Computed properties of BaHgS2 (R-3m)

BaHgS2 was built from BaHgO2 (R-3m) by replacing O by S.

Structure relaxed by PBEsol in our DFT code. Relaxed separately: the machine-learned potential SevenNet-l3i5 and r2SCAN (our DFT code).

Computing times, on virtual CPUs of a shared Intel Xeon (Granite Rapids) server
Method | k-points | One run
PBEsol (our DFT code) | 7×7×7 | 12 s on 1 CPU
r2SCAN (our DFT code) | 7×7×7 | 20 s on 1 CPU
SevenNet-l3i5 | n/a | under 1 s on 1 CPU
One run is the wall time to compute the 4-atom cell from scratch, at fixed geometry with those k-points, plus any analysis of its bands, orbitals and charges, which differs between methods.

Spin-orbit coupling is left out of the properties listed below, though the crystal holds Hg. The formation energy's elemental references include the S8 molecule.

The crystal is trigonal (R-3m). Its primitive cell in POSCAR format:
BaHgS2
1.0
2.4272 4.204 0
4.8543 0 0
-2.4272 -1.4013 -7.4058
S Ba Hg
2 1 1
Direct
0.1033 0.1033 0.3099
0.8967 0.8967 0.6901
0.5 0.5 0.5
0 0 0

Ba has 6 S at 3.14 Å.

Band gap (eV): PBEsol gives 2.29, r2SCAN gives 2.67
Formation energy (eV/atom): PBEsol gives −1.148, SevenNet-l3i5 gives −1.127, r2SCAN gives −1.332
Volume per atom (Å³): PBEsol gives 37.78, SevenNet-l3i5 gives 39.93, r2SCAN gives 39.03
Bulk modulus (GPa): PBEsol gives 28, SevenNet-l3i5 gives 24
Harmonic-mean electron mass (m_e): PBEsol gives 0.414, r2SCAN gives 0.432
Harmonic-mean hole mass (m_e): PBEsol gives 0.79, r2SCAN gives 0.84
Shear modulus (GPa): PBEsol gives 3, SevenNet-l3i5 gives 3
Highest TO phonon at Γ (cm⁻¹): PBEsol gives 371, SevenNet-l3i5 gives 337, r2SCAN gives 370

In PBEsol the gap is indirect; the valence edge is mainly S p; the conduction edge is mainly S p, S s and Hg d.

At 0 K, PBEsol finds no imaginary vibration at the zone centre, though local-orbital PBE in the program SIESTA finds almost no stiffness against one strain.